Relaxed structures: LaTaO4

In LaTaO4, one O atom in 16 (site 4 of 4) was replaced by C, Si or S. All runs used one cell of 24 atoms, in which the atoms and the lattice relaxed.

C substituting for O (site 4 of 4) in LaTaO4 (P21/c), 1 in 16, spin-polarized, relaxed in HSE06:
24
Lattice="-0.0315 -5.5967 -0.0108 -7.7793 -0.0436 -0.0509 1.5427 -0.0064 -7.6496" pbc="T T T"
O -1.109 -1.864 -7.241
La 0.161 -4.016 -6.922
O -5.206 -0.077 -6.646
O -5.587 -2.987 -6.429
Ta -4.009 -4.246 -6.254
O -2.279 -5.134 -6.097
C -3.202 -2.419 -5.362
Ta -1.418 -1.253 -5.415
O 0.09 -5.594 -5.096
O -0.249 -2.673 -4.861
La -5.74 -1.337 -4.616
O -4.399 -4.815 -4.26
O -1.829 -0.9 -3.416
La -0.547 -4.315 -3.062
O -5.947 -2.937 -2.832
O -6.374 -5.558 -2.55
Ta -4.716 -4.351 -2.415
O -3.112 -3.25 -2.228
Ta -2.286 -1.446 -1.609
O -3.977 -0.494 -1.629
O -0.708 -2.667 -1.311
O -1.16 -0.01 -1.035
La -6.436 -1.617 -0.804
O -5.179 -3.8 -0.447

C substituting for O (site 4 of 4) in LaTaO4 (P21/c), 1 in 16, spin-polarized, relaxed in PBEsol:
24
Lattice="-0.041 -5.5638 -0.0098 -7.6934 -0.057 -0.061 1.5155 -0.0022 -7.6384" pbc="T T T"
O -1.129 -1.884 -7.237
La 0.178 -4.019 -6.906
O -5.258 -5.596 -6.656
O -5.531 -2.921 -6.441
Ta -3.969 -4.208 -6.239
O -2.233 -5.089 -6.126
Ta -1.416 -1.257 -5.405
C -3.205 -2.394 -5.343
O 0.078 -5.559 -5.064
O -0.232 -2.673 -4.86
La -5.665 -1.33 -4.61
O -4.339 -4.8 -4.268
O -1.837 -0.906 -3.417
La -0.591 -4.285 -3.066
O -5.913 -2.914 -2.835
O -6.334 -5.536 -2.574
Ta -4.691 -4.335 -2.408
O -3.051 -3.26 -2.261
Ta -2.269 -1.467 -1.597
O -3.968 -0.52 -1.607
O -0.69 -2.686 -1.289
O -1.113 -0.036 -1.038
La -6.379 -1.593 -0.808
O -5.113 -3.77 -0.465

C substituting for O (site 4 of 4) in LaTaO4 (P21/c), 1 in 16, spin-polarized, relaxed in r2SCAN:
24
Lattice="-0.0385 -5.6109 -0.0095 -7.7502 -0.0536 -0.0384 1.5494 -0.0027 -7.6734" pbc="T T T"
O -1.104 -1.872 -7.265
La 0.18 -4.046 -6.945
O -5.207 -0.048 -6.65
O -5.557 -2.973 -6.441
Ta -3.984 -4.247 -6.261
O -2.257 -5.146 -6.112
C -3.189 -2.425 -5.366
Ta -1.403 -1.268 -5.438
O 0.092 -5.614 -5.098
O -0.233 -2.688 -4.88
La -5.694 -1.343 -4.607
O -4.368 -4.823 -4.258
O -1.829 -0.924 -3.426
La -0.582 -4.318 -3.083
O -5.93 -2.941 -2.824
O -6.365 -5.568 -2.55
Ta -4.71 -4.366 -2.41
O -3.086 -3.276 -2.228
Ta -2.275 -1.465 -1.615
O -3.97 -0.511 -1.626
O -0.697 -2.689 -1.306
O -1.134 -0.033 -1.04
La -6.416 -1.604 -0.789
O -5.153 -3.817 -0.437

Si substituting for O (site 4 of 4) in LaTaO4 (P21/c), 1 in 16, relaxed in HSE06:
24
Lattice="-0.1551 -5.7963 -0.144 -7.9272 -0.2152 -0.2675 1.3594 -0.1539 -7.5587" pbc="T T T"
O -1.435 -2.104 -7.161
O -5.377 -0.456 -6.872
La -0.105 -4.091 -6.823
O -5.791 -3.434 -6.752
Ta -4.338 -4.819 -6.55
O -2.654 -5.711 -6.394
Ta -1.588 -1.373 -5.283
O -0.261 -5.759 -5.154
O -0.095 -2.631 -4.882
La -6.05 -1.624 -4.867
Si -3.268 -3.148 -4.719
O -4.942 -5.358 -4.598
O -1.877 -0.868 -3.304
La -0.797 -4.331 -3.211
O -3.427 -3.791 -3.101
O -6.27 -3.321 -3.062
O -6.768 -5.955 -2.779
Ta -5.142 -4.842 -2.752
O -4.185 -0.743 -1.755
Ta -2.309 -1.223 -1.462
O -0.965 -2.622 -1.378
O -1.577 -5.53 -1.066
La -6.428 -1.963 -1.068
O -5.179 -4.084 -0.795

Si substituting for O (site 4 of 4) in LaTaO4 (P21/c), 1 in 16, relaxed in PBEsol:
24
Lattice="-0.1351 -5.7176 -0.1252 -7.849 -0.1869 -0.2376 1.3743 -0.1326 -7.5567" pbc="T T T"
O -1.441 -2.129 -7.174
La -0.02 -4.076 -6.823
O -5.371 -0.356 -6.825
O -5.67 -3.297 -6.681
Ta -4.236 -4.699 -6.48
O -2.507 -5.53 -6.418
Ta -1.53 -1.355 -5.346
O -0.202 -5.686 -5.107
O -0.067 -2.63 -4.905
La -5.964 -1.564 -4.815
Si -3.218 -3.048 -4.658
O -4.783 -5.262 -4.523
O -1.864 -0.885 -3.323
La -0.768 -4.264 -3.198
O -3.368 -3.585 -2.998
O -6.238 -3.232 -3.031
O -6.702 -5.843 -2.751
Ta -5.075 -4.732 -2.678
O -4.172 -0.721 -1.721
Ta -2.297 -1.265 -1.502
O -0.905 -2.626 -1.341
O -1.53 -5.497 -1.066
La -6.394 -1.892 -1.031
O -5.133 -3.988 -0.764

Si substituting for O (site 4 of 4) in LaTaO4 (P21/c), 1 in 16, relaxed in r2SCAN:
24
Lattice="-0.1433 -5.7891 -0.1283 -7.9169 -0.199 -0.2388 1.3854 -0.1363 -7.5745" pbc="T T T"
O -1.427 -2.126 -7.186
O -5.398 -0.371 -6.851
La -0.033 -4.109 -6.838
O -5.737 -3.365 -6.718
Ta -4.288 -4.766 -6.512
O -2.614 -5.686 -6.403
Ta -1.559 -1.382 -5.328
O -0.232 -5.759 -5.145
O -0.075 -2.645 -4.9
La -6.021 -1.593 -4.834
Si -3.249 -3.108 -4.683
O -4.877 -5.323 -4.548
O -1.87 -0.882 -3.319
La -0.777 -4.324 -3.206
O -3.407 -3.688 -3.044
O -6.262 -3.288 -3.031
O -6.748 -5.913 -2.741
Ta -5.117 -4.802 -2.7
O -4.181 -0.724 -1.743
Ta -2.306 -1.256 -1.487
O -0.933 -2.638 -1.367
O -1.554 -5.56 -1.059
La -6.423 -1.921 -1.03
O -5.157 -4.053 -0.756

S substituting for O (site 4 of 4) in LaTaO4 (P21/c), 1 in 16, relaxed in HSE06:
24
Lattice="0.0385 -5.6925 -0.0282 -7.9116 0.053 -0.0029 1.6167 -0.0494 -7.6157" pbc="T T T"
O -0.998 -1.763 -7.216
La 0.052 -3.947 -6.966
O -5.185 -0.264 -6.595
O -5.657 -3.238 -6.415
Ta -4.106 -4.461 -6.213
O -2.259 -5.21 -6.065
Ta -1.309 -1.134 -5.41
O 0.21 -5.595 -5.158
S -3.307 -2.37 -5.155
O -0.146 -2.603 -4.845
La -5.896 -1.345 -4.514
O -4.45 -4.925 -4.23
O -1.698 -0.776 -3.397
La -0.32 -4.349 -3.025
O -6.007 -3.045 -2.791
O -6.426 0.007 -2.452
Ta -4.683 -4.429 -2.367
O -3.193 -3.241 -2.075
O -3.982 -0.477 -1.67
Ta -2.217 -1.336 -1.637
O -0.675 -2.566 -1.348
O -1.23 -5.516 -1.057
La -6.33 -1.721 -0.727
O -5.268 -3.962 -0.43

S substituting for O (site 4 of 4) in LaTaO4 (P21/c), 1 in 16, relaxed in PBEsol:
24
Lattice="0.0422 -5.653 -0.0272 -7.8569 0.0582 -0.0138 1.595 -0.0491 -7.6068" pbc="T T T"
O -1.014 -1.768 -7.215
La 0.054 -3.931 -6.956
O -5.184 -0.25 -6.602
O -5.624 -3.177 -6.414
Ta -4.078 -4.412 -6.214
O -2.23 -5.152 -6.081
Ta -1.31 -1.129 -5.409
O 0.22 -5.546 -5.139
S -3.293 -2.353 -5.115
O -0.139 -2.598 -4.841
La -5.866 -1.331 -4.524
O -4.403 -4.905 -4.236
O -1.701 -0.762 -3.398
La -0.346 -4.311 -3.025
O -5.978 -3.012 -2.801
O -6.401 0.011 -2.466
Ta -4.66 -4.404 -2.377
O -3.14 -3.224 -2.099
O -3.982 -0.491 -1.653
Ta -2.207 -1.343 -1.637
O -0.65 -2.559 -1.336
O -1.202 -5.476 -1.051
La -6.287 -1.693 -0.741
O -5.215 -3.911 -0.443

S substituting for O (site 4 of 4) in LaTaO4 (P21/c), 1 in 16, relaxed in r2SCAN:
24
Lattice="0.0363 -5.7083 -0.0259 -7.891 0.0502 0.0061 1.6212 -0.0458 -7.6358" pbc="T T T"
O -0.996 -1.76 -7.236
La 0.04 -3.964 -6.988
O -5.18 -0.257 -6.605
O -5.643 -3.238 -6.42
Ta -4.1 -4.465 -6.223
O -2.25 -5.223 -6.076
Ta -1.302 -1.136 -5.427
O 0.217 -5.606 -5.167
S -3.282 -2.389 -5.147
O -0.135 -2.609 -4.858
La -5.872 -1.35 -4.514
O -4.426 -4.94 -4.23
O -1.693 -0.778 -3.403
La -0.344 -4.345 -3.041
O -5.984 -3.052 -2.789
O -6.417 0.016 -2.451
Ta -4.671 -4.446 -2.367
O -3.161 -3.268 -2.069
O -3.98 -0.494 -1.672
Ta -2.203 -1.343 -1.641
O -0.66 -2.571 -1.347
O -1.214 -5.539 -1.052
La -6.299 -1.711 -0.723
O -5.248 -3.979 -0.421
